Relaxed structures: HfNbC2

Biaxial strain was applied to HfNbC2 in the (001) plane. Positive strain is tensile. The atoms and the rest of the lattice relaxed, so that the only stress is the imposed one.

HfNbC2 (P4/mmm), +1.5% biaxial strain in the (001) plane, relaxed in PBEsol:
{"group": "P4/mmm", "cell": {"a": 3.249, "c": 4.492}, "sites": [["C", "1b", 0, 0, 0.5], ["C", "1c", 0.5, 0.5, 0], ["Hf", "1a", 0, 0, 0], ["Nb", "1d", 0.5, 0.5, 0.5]]}

HfNbC2 (P4/mmm), +3% biaxial strain in the (001) plane, relaxed in PBEsol:
{"group": "P4/mmm", "cell": {"a": 3.297, "c": 4.469}, "sites": [["C", "1b", 0, 0, 0.5], ["C", "1c", 0.5, 0.5, 0], ["Hf", "1a", 0, 0, 0], ["Nb", "1d", 0.5, 0.5, 0.5]]}

HfNbC2 (P4/mmm), +4.5% biaxial strain in the (001) plane, relaxed in PBEsol:
{"group": "P4/mmm", "cell": {"a": 3.345, "c": 4.443}, "sites": [["C", "1b", 0, 0, 0.5], ["C", "1c", 0.5, 0.5, 0], ["Hf", "1a", 0, 0, 0], ["Nb", "1d", 0.5, 0.5, 0.5]]}

HfNbC2 (P4/mmm), +4.5% biaxial strain in the (001) plane, other dimensions held, relaxed in PBEsol:
{"group": "P4/mmm", "cell": {"a": 3.345, "c": 4.516}, "sites": [["C", "1b", 0, 0, 0.5], ["C", "1c", 0.5, 0.5, 0], ["Hf", "1a", 0, 0, 0], ["Nb", "1d", 0.5, 0.5, 0.5]]}
